Relaxed structures: ThAu

Biaxial strain was applied to ThAu in the (001) plane. Positive strain is tensile. The atoms and the rest of the lattice relaxed, so that the only stress is the imposed one.

ThAu (Cmcm), unstable to distortion according to a learned potential, relaxed in r2SCAN (our DFT code):
{"group": "Cmcm", "cell": {"a": 3.867, "b": 11.776, "c": 4.583}, "sites": [["Au", "4c", 0, 0.4228, 0.75], ["Th", "4c", 0, 0.148, 0.75]]}

ThAu (Cmcm), +0.5% biaxial strain in the (001) plane, relaxed in r2SCAN (our DFT code):
{"group": "Cmcm", "cell": {"a": 3.887, "b": 11.833, "c": 4.556}, "sites": [["Au", "4c", 0, 0.4229, 0.75], ["Th", "4c", 0, 0.1481, 0.75]]}

ThAu (Cmcm), +0.5% biaxial strain in the (001) plane, relaxed in PBEsol (VASP):
{"group": "Cmcm", "cell": {"a": 3.82, "b": 11.742, "c": 4.5}, "sites": [["Au", "4c", 0, 0.4242, 0.75], ["Th", "4c", 0, 0.1491, 0.75]]}

ThAu (Cmcm), +1% biaxial strain in the (001) plane, relaxed in r2SCAN (our DFT code):
{"group": "Cmcm", "cell": {"a": 3.906, "b": 11.892, "c": 4.528}, "sites": [["Au", "4c", 0, 0.4229, 0.75], ["Th", "4c", 0, 0.1482, 0.75]]}

ThAu (Cmcm), +1% biaxial strain in the (001) plane, relaxed in PBEsol (VASP):
{"group": "Cmcm", "cell": {"a": 3.839, "b": 11.8, "c": 4.472}, "sites": [["Au", "4c", 0, 0.4242, 0.75], ["Th", "4c", 0, 0.1492, 0.75]]}

ThAu (Cmcm), +1.5% biaxial strain in the (001) plane, relaxed in r2SCAN (our DFT code):
{"group": "Cmcm", "cell": {"a": 3.926, "b": 11.951, "c": 4.5}, "sites": [["Au", "4c", 0, 0.4229, 0.75], ["Th", "4c", 0, 0.1483, 0.75]]}

ThAu (Cmcm), +1.5% biaxial strain in the (001) plane, relaxed in PBEsol (VASP):
{"group": "Cmcm", "cell": {"a": 3.858, "b": 11.859, "c": 4.445}, "sites": [["Au", "4c", 0, 0.4241, 0.75], ["Th", "4c", 0, 0.1493, 0.75]]}

ThAu (Cmcm), +1.5% biaxial strain in the (001) plane, other dimensions held, relaxed in r2SCAN (our DFT code):
{"group": "Cmcm", "cell": {"a": 3.926, "b": 11.951, "c": 4.584}, "sites": [["Au", "4c", 0, 0.4224, 0.75], ["Th", "4c", 0, 0.1469, 0.75]]}

ThAu (Cmcm), +1.5% biaxial strain in the (001) plane, other dimensions held, relaxed in PBEsol (VASP):
{"group": "Cmcm", "cell": {"a": 3.858, "b": 11.859, "c": 4.527}, "sites": [["Au", "4c", 0, 0.4239, 0.75], ["Th", "4c", 0, 0.1479, 0.75]]}
